Crystal record: CaGeSe2 (Pm)

The starting structure is a calculated one from the Alexandria database (agm005770326).

Method
Structure relaxed by PBEsol in the program Quantum ESPRESSO. Also run on that structure: G0W0@HSE06 (VASP). Relaxed separately: the machine-learned potential MACE-MPA-0 and r2SCAN (VASP).

Computing times, on virtual CPUs of a shared Intel Xeon server
Method | k-points | One run
PBEsol (Quantum ESPRESSO) | 7×8×5 | 2.2 min on 1 CPU
r2SCAN (VASP) | 7×8×5 | not given
SCAN+rVV10 (VASP) | 7×8×5 | not given
DD-PBE0 (VASP) | 4×4×3 | not given
HSE06 (VASP) | 4×4×3 | not given
G0W0@HSE06 (VASP) | 4×4×3 | not given
evGW0@PBEsol (VASP) | 4×4×3 | not given
MACE-MPA-0 | n/a | under 1 s on 1 CPU
One run is the wall time to compute the 4-atom cell from scratch, at fixed geometry with those k-points, plus any analysis of its bands, orbitals and charges, which differs between methods. One run of DD-PBE0 (VASP) leaves out the run for its permittivity.

The G0W0@HSE06 k-mesh misses a band edge, which was reached by a step of 0.22 eV along the PBEsol bands.

Structure
The crystal is monoclinic, Pm (No. 6), with a = 4.128 Å, b = 4.034 Å, c = 5.798 Å, β = 90.7°. Its sites are Ca 1a (0.000, 0, 0.999); Ge 1b (0.549, 1/2, 0.469); Se 1a (0.971, 0, 0.496), 1b (0.504, 1/2, 0.017). Ca has 6 Se at 2.88 to 2.92 Å; Ge has 6 Se at 2.63 to 3.18 Å.

Stability
At 0 K, PBEsol finds no imaginary vibration at the zone centre.

Properties
Band gap (eV): PBEsol gives 0.75, G0W0@HSE06 gives 1.16, r2SCAN gives 0.99
Formation energy (eV/atom): PBEsol gives −1.131, MACE-MPA-0 gives −1.123, r2SCAN gives −1.242
Volume per atom (Å³): PBEsol gives 24.14, MACE-MPA-0 gives 25.73, r2SCAN gives 25.50
Bulk modulus (GPa): PBEsol gives 44, MACE-MPA-0 gives 39
Harmonic-mean electron mass (m_e): r2SCAN gives 0.282
Harmonic-mean hole mass (m_e): r2SCAN gives 0.28
Shear modulus (GPa): PBEsol gives 24, MACE-MPA-0 gives 19
Debye temperature from elasticity (K): PBEsol gives 261, MACE-MPA-0 gives 234

In PBEsol the gap is nearly direct; the valence edge is mainly Se p and Ge s; the conduction edge is mainly Ge p. The self-consistent evGW0@PBEsol in the program VASP gives a band gap of 1.04 eV.